Relaxed structures: ZnGeAs2

In ZnGeAs2, a fraction x of the Zn atoms was replaced by Be. Every composition used one cell of 8 atoms with 2 of these sites, and the atoms and the lattice relaxed.

ZnGeAs2 (I-42d), relaxed in PBEsol+D3(BJ) (GPAW):
{"group": "I-42d", "cell": {"a": 5.602, "c": 11.086}, "sites": [["As", "8d", 0.2476, 0.75, 0.125], ["Ge", "4b", 0, 0, 0.5], ["Zn", "4a", 0, 0, 0]]}

BeZnGe2As4 (I-4), relaxed in vdW-DF3-opt2 (Quantum ESPRESSO):
{"group": "I-4", "cell": {"a": 5.553, "c": 11.123}, "sites": [["As", "8g", 0.233, 0.7359, 0.1303], ["Be", "2c", 0, 0.5, 0.25], ["Ge", "2b", 0, 0, 0.5], ["Ge", "2d", 0, 0.5, 0.75], ["Zn", "2a", 0, 0, 0]]}

BeZnGe2As4 (I-4), relaxed in PBEsol+D3(BJ) (GPAW):
{"group": "I-4", "cell": {"a": 5.463, "c": 10.938}, "sites": [["As", "8g", 0.2324, 0.7363, 0.1303], ["Be", "2c", 0, 0.5, 0.25], ["Ge", "2b", 0, 0, 0.5], ["Ge", "2d", 0, 0.5, 0.75], ["Zn", "2a", 0, 0, 0]]}

BeGeAs2 (I-42d), relaxed in HISS (our DFT code):
{"group": "I-42d", "cell": {"a": 5.373, "c": 10.784}, "sites": [["As", "8d", 0.2236, 0.75, 0.125], ["Be", "4a", 0, 0, 0], ["Ge", "4b", 0, 0, 0.5]]}
